Triclinic ZrSe2I2 from first principles

The starting structure is a calculated one from the Alexandria database (agm002239425).

Method
Structure relaxed by HSE06+D3 in the program VASP. Relaxed separately: r2SCAN+D3(BJ) (VASP) and the machine-learned potential PET-OMat-S+D3(BJ).

Computing times, on virtual CPUs of a shared Intel Xeon server
Method | k-points | One run
HSE06+D3 (VASP) | 2×2×2 | not given
r2SCAN+D3(BJ) (VASP) | 4×4×4 | not given
GLLB-SC (GPAW) | 4×4×4 | 6.1 min on 2 CPUs
DSH (VASP) | 2×2×2 | not given
PET-OMat-S+D3(BJ) | n/a | under 1 s on 1 CPU
One run is the wall time to compute the 10-atom cell from scratch, at fixed geometry with those k-points, plus any analysis of its bands, orbitals and charges, which differs between methods. One run of DSH (VASP) leaves out the run for its permittivity. Semilocal runs correct the energies, forces and stresses of HSE06+D3 (VASP) for a coarse k-mesh, and a single run's time leaves them out.

Spin-orbit coupling is left out of the properties listed below, though the crystal holds I. The formation energy's elemental references include the I2 molecule. HSE06+D3 (VASP): In tests on layered crystals, this functional mostly had a layer's own lattice within 1%, but put the layers 2 to 3% too far apart. The HSE06+D3 k-mesh is coarse, which can put its gap about 0.05 eV off.

Properties
Property | HSE06+D3 | r2SCAN+D3(BJ) | PET-OMat-S+D3(BJ)
Band gap (eV) | 1.90 | 1.30 | n/a
Formation energy (eV/atom) | n/a | −1.190 | −1.080
Volume per atom (Å³) | 33.17 | 32.43 | 30.81
Bulk modulus (GPa) | n/a | n/a | 20
Harmonic-mean electron mass (m_e) | n/a | 1.740 | n/a

In HSE06+D3 the gap is indirect. BEEF-vdW in the program VASP disagrees on the volume per atom, giving 35.78 Å³.

Stability
At 0 K, PET-OMat-S+D3(BJ) finds no imaginary vibration in a supercell of 80 atoms.

Structure
data_ZrSe2I2
_symmetry_space_group_name_H-M 'P-1'
_symmetry_Int_Tables_number 2
_cell_length_a 7.306
_cell_length_b 7.345
_cell_length_c 7.984
_cell_angle_alpha 66.06
_cell_angle_beta 67.89
_cell_angle_gamma 60.28
loop_
_atom_site_label
_atom_site_fract_x
_atom_site_fract_y
_atom_site_fract_z
Se1 0.0644 0.5924 0.7001
Se2 0.2406 0.466 0.1065
Zr1 0.1343 0.2282 0.0013
I1 0.8223 0.0124 0.2403
I2 0.4131 0.8351 0.24